Computed properties of TiTaGe (I4/mmm)

TiTaGe was modelled from TiVGe (I4/mmm) by replacing V by Ta.

We optimised the atoms and lattice with plane-wave r2SCAN in our DFT code, keeping the symmetry. For comparison we relaxed it with PBEsol (our DFT code).

Computing times, on virtual CPUs of a shared AMD EPYC server
Method | k-points | One run
r2SCAN (our DFT code) | 10×10×10 | 90 s on 1 CPU
PBEsol (our DFT code) | 10×10×10 | 32 s on 1 CPU
r2SCAN+SOC (our DFT code) | 10×10×10 | 77 s on 2 CPUs
r2SCAN-L (VASP) | 10×10×10 | not given
HSE06 (our DFT code) | 8×8×8 | 69 s on 6 CPUs
HSE12+SOC (our DFT code) | 8×8×8 | 3.6 min on 16 CPUs
PBEsol+DMFT (w2dynamics) | 10×10×10 | not given
One run is the wall time to compute the 6-atom cell from scratch, at fixed geometry with those k-points, plus any analysis of its bands, orbitals and charges, which differs between methods. DMFT's k-points and times are for primitive cells, which can have fewer atoms, and one run covers its bands and all the iterations of its loop.

The plasma energy is the unscreened one, from the bands' slopes on the Fermi surface, which was sampled on a fine grid of its own, and not on the k-mesh. It is not the plasmon's energy, which is shifted by transitions between bands. Among metals that have been measured, Drude fits to optical data mostly come within 10% of such values for simple and noble metals. They are up to about 40% lower for transition metals and their compounds, and lower still for strongly correlated ones. The mean over directions is a root mean square. Spin-orbit coupling can matter with Ta: in tests on metals with 5d elements, it lowered the plasma energy by 5% typically and 17% at most. The product ρλ of resistivity and mean free path follows from the Fermi surface alone, which was sampled on a fine grid of its own, and not on the k-mesh. It assumes one mean free path λ for all electrons, and gives neither ρ nor λ by itself. The smaller it is, the less resistivity a thin film's or wire's surfaces add. As a guide to real films it is rough: among metals that have been measured, fits to resistivity against thickness match it for some, and are larger for most, at times tenfold. The mean over directions is a harmonic one. Spin-orbit coupling can matter with Ta: in tests on W and Pt, it raised ρλ by 10 to 25%.

Tetragonal, I4/mmm (No. 139), with a = 3.794 Å, c = 14.190 Å
Ti 4e (0, 0, 0.1732)
Ta 4c (0, 1/2, 0)
Ge 4e (0, 0, 0.3573)

Method | Formation energy (eV/atom) | Volume per atom (Å³) | Drude plasma energy (mean over directions), in eV | Resistivity times mean free path, ρλ (mean over directions), in 10⁻¹⁶ Ω m²
r2SCAN | −0.520 | 17.02 | 4.04 | 14.8
PBEsol | −0.518 | 16.67 | 4.10 | 13.7

It has no band gap in r2SCAN, and the states at the Fermi level are mainly Ti d and Ta d. It has none in HSE06 or HSE12+SOC either. Dynamical mean-field theory (PBEsol+DMFT in w2dynamics; U = 3.7 eV and J = 0.57 eV on Ti d) describes the paramagnet at 600 K. Such results depend on U and J. The paramagnet is a Fermi liquid. It has a mass enhancement of 1.1 and no large unscreened d moment.

At 0 K, PBEsol finds an imaginary vibration in a supercell of 384 atoms, which may only come from too few k-points.